Relaxed structures: MnCo2

A uniaxial stress strained MnCo2 along [1-100]. Positive strain is tensile. Indices refer to the conventional cell of the ordered crystal (P-3m1). On the cubic axes of the simpler crystal in which Mn and Co aren't told apart, [1-100] is of the type <211>. The atoms and the rest of the lattice relaxed, so that the only stress is the imposed one.

MnCo2 (P-3m1), relaxed in PBEsol (GPAW):
{"group": "P-3m1", "cell": {"a": 2.422, "c": 5.957}, "sites": [["Co", "2d", "1/3", "2/3", 0.3292], ["Mn", "1a", 0, 0, 0]]}

MnCo2 (P-3m1), -1% uniaxial strain along [1-100], relaxed in PBEsol (GPAW):
{"group": "C2/m", "cell": {"a": 4.154, "b": 2.432, "c": 5.965, "beta": 90.32}, "sites": [["Co", "4i", 0.1658, 0.5, 0.3293], ["Mn", "2a", 0, 0, 0]]}

MnCo2 (P-3m1), -1% uniaxial strain along [1-100], relaxed in LDA (CP2K):
{"group": "C2/m", "cell": {"a": 4.107, "b": 2.405, "c": 5.902, "beta": 90.29}, "sites": [["Co", "4i", 0.1656, 0.5, 0.3294], ["Mn", "2a", 0, 0, 0]]}

MnCo2 (P-3m1), +1% uniaxial strain along [1-100], relaxed in PBEsol (GPAW):
{"group": "C2/m", "cell": {"a": 4.238, "b": 2.414, "c": 5.948, "beta": 90.3}, "sites": [["Co", "4i", 0.1676, 0.5, 0.6708], ["Mn", "2a", 0, 0, 0]]}

MnCo2 (P-3m1), +1% uniaxial strain along [1-100], relaxed in LDA (CP2K):
{"group": "C2/m", "cell": {"a": 4.19, "b": 2.386, "c": 5.884, "beta": 90.29}, "sites": [["Co", "4i", 0.1677, 0.5, 0.6708], ["Mn", "2a", 0, 0, 0]]}

MnCo2 (P-3m1), +2% uniaxial strain along [1-100], relaxed in PBEsol (GPAW):
{"group": "C2/m", "cell": {"a": 4.28, "b": 2.406, "c": 5.939, "beta": 90.58}, "sites": [["Co", "4i", 0.1684, 0.5, 0.6709], ["Mn", "2a", 0, 0, 0]]}

MnCo2 (P-3m1), +2% uniaxial strain along [1-100], relaxed in LDA (CP2K):
{"group": "C2/m", "cell": {"a": 4.231, "b": 2.378, "c": 5.875, "beta": 90.56}, "sites": [["Co", "4i", 0.1687, 0.5, 0.6709], ["Mn", "2a", 0, 0, 0]]}

MnCo2 (P-3m1), +2% uniaxial strain along [1-100], other dimensions held, relaxed in PBEsol (GPAW):
{"group": "C2/m", "cell": {"a": 4.28, "b": 2.422, "c": 5.957, "beta": 90.0}, "sites": [["Co", "4i", 0.1686, 0.5, 0.6711], ["Mn", "2a", 0, 0, 0]]}

MnCo2 (P-3m1), +2% uniaxial strain along [1-100], other dimensions held, relaxed in LDA (CP2K):
{"group": "C2/m", "cell": {"a": 4.231, "b": 2.395, "c": 5.893, "beta": 90.0}, "sites": [["Co", "4i", 0.1685, 0.5, 0.6711], ["Mn", "2a", 0, 0, 0]]}
